Relaxed structures: NbMo3Se8

In NbMo3Se8, one Mo atom in 6 (site 2 of 2) was replaced by W or Bi. All runs used one cell of 24 atoms, in which the atoms and the lattice relaxed.

W substituting for Mo (site 2 of 2) in NbMo3Se8 (Imm2), 1 in 6, relaxed in PBE+D3(BJ) (GPAW):
24
Lattice="-6.6272 0 0 -3.3136 0 5.7423 1.6568 12.573 2.8712" pbc="T T T"
Se -4.974 1.664 0.977
Se -1.653 1.664 0.977
W -3.314 0 1.93
Se -3.314 4.627 1.914
Se 0 4.629 1.913
Se -3.314 7.945 1.913
Se 0 7.945 1.913
Mo -6.627 0 1.952
Se -6.627 1.724 3.812
Se -3.314 1.699 3.811
Mo -6.627 6.287 3.828
Mo -3.313 6.287 3.827
Se -3.317 10.909 3.848
Se 0.004 10.909 3.848
Nb -8.265 0 4.756
Nb -4.99 0 4.756
Se -4.97 4.628 4.785
Se -1.657 4.628 4.784
Se -4.97 7.944 4.785
Se -1.657 7.946 4.785
Mo -8.284 6.286 6.698
Mo -4.971 6.286 6.699
Se -4.97 10.849 6.683
Se -1.657 10.874 6.682

Bi substituting for Mo (site 2 of 2) in NbMo3Se8 (Imm2), 1 in 6, relaxed in PBE+D3(BJ) (GPAW):
24
Lattice="-6.8215 0 0.0001 -3.4108 0 5.8655 1.7053 12.6218 2.9327" pbc="T T T"
Se -5.274 1.76 0.91
Se -1.546 1.762 0.909
Mo -6.822 0 1.899
Se -3.413 4.674 1.95
Se -0.005 7.943 1.949
Bi -3.409 0 1.985
Se 0.002 4.681 1.955
Se -3.406 7.939 1.951
Se -3.569 10.862 3.842
Se 0.16 10.86 3.841
Se -6.822 1.633 3.88
Mo -6.822 6.317 3.909
Mo -3.411 6.308 3.909
Se -3.411 1.812 4.082
Nb -8.585 0 4.916
Nb -5.058 0 4.917
Se -5.121 4.679 4.882
Se -1.701 4.682 4.884
Se -5.114 7.94 4.888
Se -1.708 7.948 4.882
Mo -8.527 6.314 6.842
Mo -5.117 6.305 6.842
Se -5.116 10.989 6.813
Se -1.706 10.81 7.014
